Relaxed structures: LaY4Al2

The outermost plane of Al on both faces of a (11-20) film of LaY4Al2 was replaced by Ga, Cd or In. The film has 21 atoms in its cell. They relaxed, at the in-plane lattice that an earlier step gave it.

A (11-20) film of LaY4Al2, about 8 Å thick (on the ordered crystal's own axes), relaxed in PBEsol:
21
Lattice="8.348 0 0 -3.3782 8.5553 0 0 0 18.3105" pbc="T T F"
Y 3.387 2.933 6.324
Y 1.583 5.622 6.324
La -1.689 4.278 6.523
Y 6.025 0.65 6.653
Al 0.55 2.003 6.689
Al 4.419 6.552 6.689
Y -1.055 7.906 6.653
La 0 0 9.155
Y 3.433 1.396 9.155
Al 6.252 2.49 9.155
Y 0.892 3.787 9.155
Y 4.078 4.768 9.155
Al -1.282 6.065 9.155
Y 1.537 7.159 9.155
Al 0.55 2.003 11.622
Al 4.419 6.552 11.622
Y 6.025 0.65 11.658
Y -1.055 7.906 11.658
La -1.689 4.278 11.787
Y 3.387 2.933 11.986
Y 1.583 5.622 11.986

A (11-20) film of LaY4Al2, about 8 Å thick (on the ordered crystal's own axes), relaxed in r2SCAN:
21
Lattice="8.348 0 0 -3.3782 8.5553 0 0 0 18.3105" pbc="T T F"
Y 3.479 2.974 6.277
La -1.689 4.278 6.35
Y 1.491 5.581 6.277
Y 6.128 0.67 6.514
Y -1.158 7.886 6.514
Al 0.648 2.068 6.622
Al 4.322 6.487 6.622
La 0 0 9.155
Y 3.347 1.344 9.155
Al 6.151 2.434 9.155
Y 0.802 3.764 9.155
Y 4.167 4.792 9.155
Al -1.181 6.122 9.155
Y 1.623 7.211 9.155
Al 0.648 2.068 11.689
Al 4.322 6.487 11.689
Y 6.128 0.67 11.796
Y -1.158 7.886 11.796
Y 3.479 2.974 12.033
La -1.689 4.278 11.961
Y 1.491 5.581 12.033

A (11-20) film of LaY4Al2, about 8 Å thick (on the ordered crystal's own axes), with Ga for the outermost Al, relaxed in PBEsol:
21
Lattice="8.348 0 0 -3.3782 8.5553 0 0 0 18.6628" pbc="T T F"
Y 3.287 2.86 6.53
Y 1.683 5.696 6.53
La -1.689 4.278 6.718
Y 6.077 0.639 6.815
Y -1.107 7.916 6.815
Ga 0.499 2.009 6.936
Ga 4.471 6.547 6.936
La 0 0 9.331
Y 3.453 1.377 9.331
Al 6.249 2.482 9.331
Y 0.914 3.791 9.331
Y 4.056 4.765 9.331
Al -1.279 6.073 9.331
Y 1.517 7.178 9.331
Ga 0.499 2.009 11.727
Ga 4.471 6.547 11.727
Y 6.077 0.639 11.848
Y -1.107 7.916 11.848
La -1.689 4.278 11.945
Y 3.287 2.86 12.133
Y 1.683 5.696 12.133

A (11-20) film of LaY4Al2, about 8 Å thick (on the ordered crystal's own axes), with Ga for the outermost Al, relaxed in r2SCAN:
21
Lattice="8.348 0 0 -3.3782 8.5553 0 0 0 18.6628" pbc="T T F"
Y 3.446 2.902 6.536
Y 1.524 5.653 6.536
Y 6.267 0.628 6.603
Y -1.297 7.927 6.603
La -1.689 4.278 6.654
Ga 0.656 2.08 6.844
Ga 4.314 6.475 6.844
La 0 0 9.331
Y 3.296 1.262 9.331
Al 6.072 2.342 9.331
Y 0.819 3.751 9.331
Y 4.151 4.805 9.331
Al -1.102 6.213 9.331
Y 1.674 7.294 9.331
Ga 0.656 2.08 11.818
Ga 4.314 6.475 11.818
La -1.689 4.278 12.009
Y 6.267 0.628 12.06
Y 3.446 2.902 12.127
Y 1.524 5.653 12.127
Y -1.297 7.927 12.06

A (11-20) film of LaY4Al2, about 8 Å thick (on the ordered crystal's own axes), with Cd for the outermost Al, relaxed in PBEsol:
21
Lattice="8.348 0 0 -3.3782 8.5553 0 0 0 18.6628" pbc="T T F"
Y 3.325 2.902 6.464
Y 1.645 5.653 6.464
La -1.689 4.278 6.737
Cd 0.478 1.892 6.816
Cd 4.492 6.663 6.816
Y 5.845 0.669 6.856
Y -0.875 7.886 6.856
La 0 0 9.331
Y 3.454 1.423 9.331
Al 6.284 2.495 9.331
Y 0.91 3.741 9.331
Y 4.06 4.814 9.331
Al -1.314 6.06 9.331
Y 1.516 7.132 9.331
Y 5.845 0.669 11.807
Cd 0.478 1.892 11.847
Cd 4.492 6.663 11.847
Y -0.875 7.886 11.807
La -1.689 4.278 11.925
Y 3.325 2.902 12.199
Y 1.645 5.653 12.199

A (11-20) film of LaY4Al2, about 8 Å thick (on the ordered crystal's own axes), with Cd for the outermost Al, relaxed in r2SCAN:
21
Lattice="8.348 0 0 -3.3782 8.5553 0 0 0 18.6628" pbc="T T F"
Y 3.334 2.908 6.366
Y 1.636 5.648 6.366
La -1.689 4.278 6.577
Y 5.869 0.694 6.811
Cd 0.503 1.914 6.776
Cd 4.467 6.642 6.776
Y -0.9 7.861 6.811
La 0 0 9.331
Y 3.445 1.432 9.331
Al 6.284 2.531 9.331
Y 0.886 3.741 9.331
Y 4.084 4.814 9.331
Al -1.314 6.024 9.331
Y 1.525 7.124 9.331
Y 5.869 0.694 11.852
Cd 0.503 1.914 11.886
Cd 4.467 6.642 11.886
Y -0.9 7.861 11.852
La -1.689 4.278 12.086
Y 3.334 2.908 12.296
Y 1.636 5.648 12.296

A (11-20) film of LaY4Al2, about 8 Å thick (on the ordered crystal's own axes), with In for the outermost Al, relaxed in PBEsol:
21
Lattice="8.348 0 0 -3.3782 8.5553 0 0 0 18.6628" pbc="T T F"
Y 3.429 2.97 6.49
Y 1.541 5.585 6.49
La -1.689 4.278 6.59
In 0.553 1.977 6.732
In 4.417 6.578 6.732
Y 5.932 0.691 6.866
Y -0.962 7.865 6.866
La 0 0 9.331
Y 3.448 1.41 9.331
Al 6.244 2.568 9.331
Y 0.895 3.768 9.331
Y 4.075 4.787 9.331
Al -1.275 5.988 9.331
Y 1.522 7.146 9.331
Y 5.932 0.691 11.796
Y -0.962 7.865 11.796
In 0.553 1.977 11.931
In 4.417 6.578 11.931
La -1.689 4.278 12.073
Y 3.429 2.97 12.173
Y 1.541 5.585 12.173

A (11-20) film of LaY4Al2, about 8 Å thick (on the ordered crystal's own axes), with In for the outermost Al, relaxed in r2SCAN:
21
Lattice="8.348 0 0 -3.3782 8.5553 0 0 0 18.6628" pbc="T T F"
Y 3.471 2.997 6.413
La -1.689 4.278 6.377
Y 1.498 5.559 6.413
In 0.602 2.021 6.694
In 4.368 6.535 6.694
Y 5.978 0.721 6.799
Y -1.008 7.834 6.799
La 0 0 9.331
Y 3.427 1.406 9.331
Al 6.222 2.609 9.331
Y 0.859 3.754 9.331
Y 4.111 4.802 9.331
Al -1.252 5.947 9.331
Y 1.543 7.149 9.331
Y 5.978 0.721 11.863
Y -1.008 7.834 11.863
In 0.602 2.021 11.969
In 4.368 6.535 11.969
Y 3.471 2.997 12.249
Y 1.498 5.559 12.249
La -1.689 4.278 12.286
